Crystal record: KLaAs (Imm2)

The starting structure is that of Ba2Bi (I4/mmm), with Bi replaced by As and Ba replaced by equal parts of K and La in one ordered arrangement.

The geometry is from r2SCAN (VASP, 450 eV cutoff) under symmetry constraints. Values from PBEsol (VASP) and the machine-learned potential PET-OMat-S follow a separate relaxation.

Computing times, on virtual CPUs of a shared Intel Xeon server
Method | k-points | One run
r2SCAN (VASP) | 9×9×9 | 2.9 min on 8 CPUs
PBEsol (VASP) | 9×9×9 | 2.1 min on 4 CPUs
PET-OMat-S | n/a | under 1 s on 1 CPU
One run is the wall time to compute the 6-atom cell from scratch, at fixed geometry with those k-points, plus any analysis of its bands, orbitals and charges, which differs between methods.

A machine-learned potential finds that this structure, once disturbed, distorts and gains at least 116 meV per atom. The density of states is a broadened average over interpolated bands, and can be 20% or more from the value at the Fermi level itself.

Orthorhombic, Imm2 (No. 44), with a = 4.536 Å, b = 5.015 Å, c = 16.637 Å
K 2a (0, 0, 0.3230), 2b (1/2, 0, 0.4941)
As 2a (0, 0, 0.1320), 2a (0, 0, 0.8669)
La 2b (0, 1/2, 0.4965), 2a (0, 0, 0.6874)

At 0 K, PET-OMat-S finds it unstable, with imaginary vibration at the zone centre (down to 29i cm⁻¹).

Property | Method and value
Formation energy (eV/atom) | r2SCAN gives −0.758, PBEsol gives −0.540, PET-OMat-S gives −0.569
Volume per atom (Å³) | r2SCAN gives 31.54, PBEsol gives 30.31, PET-OMat-S gives 31.96
Density of states at E_F (states/eV per atom) | r2SCAN gives 0.49, PBEsol gives 0.64

It has no band gap in r2SCAN, and the states at the Fermi level are mainly La d. r2SCAN in the program GPAW has no result, as it didn't converge within the allowed steps.